Relaxed structures: PdPtCo2O4

A uniaxial stress strained PdPtCo2O4 along [001]. Positive strain is tensile. Indices refer to the conventional cell of the ordered crystal (C2/m). On the hexagonal axes of the simpler crystal in which Pd and Pt aren't told apart, [001] is of the type <10-10>. The atoms and the rest of the lattice relaxed, so that the only stress is the imposed one.

PdPtCo2O4 (C2/m), relaxed in PBE (VASP):
{"group": "C2/m", "cell": {"a": 12.029, "b": 2.859, "c": 4.945, "beta": 97.87}, "sites": [["Co", "4i", 0.25, 0, 0.7494], ["O", "4i", 0.1682, 0, 0.0561], ["O", "4i", 0.1693, 0.5, 0.5566], ["Pd", "2d", 0, 0.5, 0.5], ["Pt", "2a", 0, 0, 0]]}

PdPtCo2O4 (C2/m), +1% uniaxial strain along [001], relaxed in PBE (VASP):
{"group": "C2/m", "cell": {"a": 12.01, "b": 2.85, "c": 4.994, "beta": 97.9}, "sites": [["Co", "4i", 0.2499, 0, 0.7494], ["O", "4i", 0.1684, 0, 0.0553], ["O", "4i", 0.1695, 0.5, 0.5558], ["Pd", "2d", 0, 0.5, 0.5], ["Pt", "2a", 0, 0, 0]]}

PdPtCo2O4 (C2/m), +2% uniaxial strain along [001], relaxed in PBE (VASP):
{"group": "C2/m", "cell": {"a": 11.99, "b": 2.842, "c": 5.044, "beta": 97.94}, "sites": [["Co", "4i", 0.2499, 0, 0.7493], ["O", "4i", 0.1686, 0, 0.0547], ["O", "4i", 0.1697, 0.5, 0.5552], ["Pd", "2d", 0, 0.5, 0.5], ["Pt", "2a", 0, 0, 0]]}

PdPtCo2O4 (C2/m), +3% uniaxial strain along [001], relaxed in PBE (VASP):
{"group": "C2/m", "cell": {"a": 11.972, "b": 2.834, "c": 5.093, "beta": 97.99}, "sites": [["Co", "4i", 0.2499, 0, 0.7493], ["O", "4i", 0.1688, 0, 0.054], ["O", "4i", 0.1699, 0.5, 0.5546], ["Pd", "2d", 0, 0.5, 0.5], ["Pt", "2a", 0, 0, 0]]}

PdPtCo2O4 (C2/m), +3% uniaxial strain along [001], other dimensions held, relaxed in PBE (VASP):
{"group": "C2/m", "cell": {"a": 12.036, "b": 2.859, "c": 5.093, "beta": 98.11}, "sites": [["Co", "4i", 0.25, 0, 0.7493], ["O", "4i", 0.1688, 0, 0.0543], ["O", "4i", 0.1701, 0.5, 0.555], ["Pd", "2d", 0, 0.5, 0.5], ["Pt", "2a", 0, 0, 0]]}
